Relaxed structures: V2Pt3Zn

Films of V2Pt3Zn were cut with (110) or (101) faces. Each has the bulk's composition, and bare surfaces. Indices refer to the conventional cell of the ordered crystal (P4/mmm). On the tetragonal axes of the simpler crystal in which V and Zn aren't told apart, (110) is of the type {110} and (101) is of the type {301}. The in-plane lattice was held at the bulk's, and all atoms relaxed.

V2Pt3Zn (P4/mmm), relaxed in PBEsol (Quantum ESPRESSO):
{"group": "P4/mmm", "cell": {"a": 2.71, "c": 11.283}, "sites": [["Pt", "1c", 0.5, 0.5, 0], ["Pt", "2h", 0.5, 0.5, 0.3307], ["V", "2g", 0, 0, 0.1692], ["Zn", "1b", 0, 0, 0.5]]}

The (110) surface of V2Pt3Zn (P4/mmm), 7.7 Å film, relaxed in PBEsol (Quantum ESPRESSO):
24
Lattice="11.2831 0 0 0 3.8328 0 0 0 18.7539" pbc="T T F"
Zn 5.642 1.916 6.233
Pt 3.761 0 6.499
Pt 7.523 0 6.499
Pt 0 0 6.62
V 1.913 1.916 6.654
V 9.37 1.916 6.654
Zn 5.642 0 8.336
V 1.919 0 8.376
V 9.364 0 8.376
Pt 0 1.916 8.446
Pt 3.762 1.916 8.413
Pt 7.521 1.916 8.413
Pt 0 0 10.308
Pt 3.762 0 10.341
Pt 7.521 0 10.341
V 1.919 1.916 10.378
Zn 5.642 1.916 10.417
V 9.364 1.916 10.378
V 1.913 0 12.1
V 9.37 0 12.1
Pt 0 1.916 12.134
Pt 3.761 1.916 12.255
Pt 7.523 1.916 12.255
Zn 5.642 0 12.521

The (101) surface of V2Pt3Zn (P4/mmm), 10.6 Å film, spin-polarized, relaxed in PBEsol (Quantum ESPRESSO):
24
Lattice="11.6041 0 0 0 2.7102 0 0 0 22.6578" pbc="T T F"
Pt 7.714 1.355 6.549
V 1.762 0 6.687
Zn 5.537 0 7.225
Pt 11.325 1.355 7.414
Pt 3.423 1.355 8.076
V 9.125 0 8.238
V 1.254 0 9.067
Pt 7.042 1.355 9.187
Zn 4.862 0 9.962
Pt 10.584 1.355 10.016
Pt 2.716 1.355 10.834
V 8.468 0 10.945
V 0.608 0 11.712
Pt 6.36 1.355 11.823
Pt 10.095 1.355 12.642
Zn 4.214 0 12.696
Pt 2.034 1.355 13.471
V 7.822 0 13.591
V 11.554 0 14.42
Pt 5.652 1.355 14.582
Pt 9.355 1.355 15.244
Zn 3.539 0 15.433
V 7.314 0 15.971
Pt 1.361 1.355 16.108
